Orthorhombic Sm6CoNiSn from first principles

The starting structure is that of Y6Co2Sn (Immm), with Y replaced by Sm, and the Co on one of its sites replaced by Ni.

VASP relaxed the atoms and the lattice in PBE, with PBE PAW potentials (Co, Ni_pv, Sn_d, Sm_3), a 520 eV cutoff, Gaussian smearing of 0.1 eV and 4×4×4 k-points along the computed cell's own vectors. The spins are collinear and spin–orbit coupling is left out, so no moment has an orbital part. An atom's moment is the part within a sphere round it, so the atoms' moments needn't add up to the cell's.

Computing times, on virtual CPUs of a shared Intel Xeon server
Method | k-points | Work | Runs | Total CPU time
PBE (VASP) | 4×4×4 | 1 cell of 18 atoms, relaxed | 5 | 7.6 h
A total includes any relaxation, mostly from another method's geometry, and further runs for band edges, spin states, other properties or references, whose cells and meshes can differ.

The 4f electrons of Sm are frozen in the core, as in Sm³⁺, so no computed moment includes theirs. By Hund's rules the free ion has 0.71 μB, from spin and orbit together, and a crystal's field can lower that. The PBE formation energy is against the pure elements, each relaxed by the same method, and has no fitted corrections. In a test on known compounds, such values lay typically 0.05 eV per atom from measured enthalpies, and over 0.18 in one case of ten. It doesn't show whether the crystal is stable against other compounds.

The crystal is orthorhombic (Immm). Its 18-atom cell in JSON:
{"lattice_angstrom": [[-4.7032, 4.9646, 5.1928], [4.7032, -4.9646, 5.1928], [4.7032, 4.9646, -5.1928]], "species": ["Co", "Co", "Ni", "Ni", "Sn", "Sn", "Sm", "Sm", "Sm", "Sm", "Sm", "Sm", "Sm", "Sm", "Sm", "Sm", "Sm", "Sm"], "fractional": [[0.3446, 0.0, 0.3446], [0.6554, 0.0, 0.6554], [0.1203, 0.6203, 0.5], [0.8797, 0.3797, 0.5], [0.5, 0.5, 0.0], [0.0, 0.0, 0.0], [0.4328, 0.2306, 0.2022], [0.5672, 0.7694, 0.7978], [0.0284, 0.2306, 0.7978], [0.9716, 0.7694, 0.2022], [0.1837, 0.2905, 0.4742], [0.8163, 0.7095, 0.5258], [0.1837, 0.7095, 0.8932], [0.8163, 0.2905, 0.1068], [0.3291, 0.6425, 0.3134], [0.6709, 0.3575, 0.6866], [0.3291, 0.0157, 0.6866], [0.6709, 0.9843, 0.3134]]}

Spin moments in μB, without the 4f electrons of Sm, in the same order of atoms:
PBE: 0.00 0.00 0.00 0.00 0.00 0.00 0.00 0.00 0.00 0.00 0.00 0.00 0.00 0.00 0.00 0.00 0.00 0.00

Net spin moment of the 18-atom cell, without the 4f electrons of Sm: PBE gives 0.00 μB
Formation energy: PBE gives −0.310 eV/atom
Volume: PBE gives 26.94 Å³ per atom

In PBE the state given has no atom with a moment of 0.1 μB or more, and no gap or one of under 0.1 eV. Its spins started with sizes of 2.5 μB on Co and 1.5 μB on Ni. The crystal was first relaxed from a start with parallel spins, and two other patterns of signs were then tried at that geometry. Both ended with much the same moments as the first. An order that wasn't tried may lie lower. The relaxation kept the symmetry of the atoms and their starting spins. Any distortions of under 0.02 Å were then averaged out.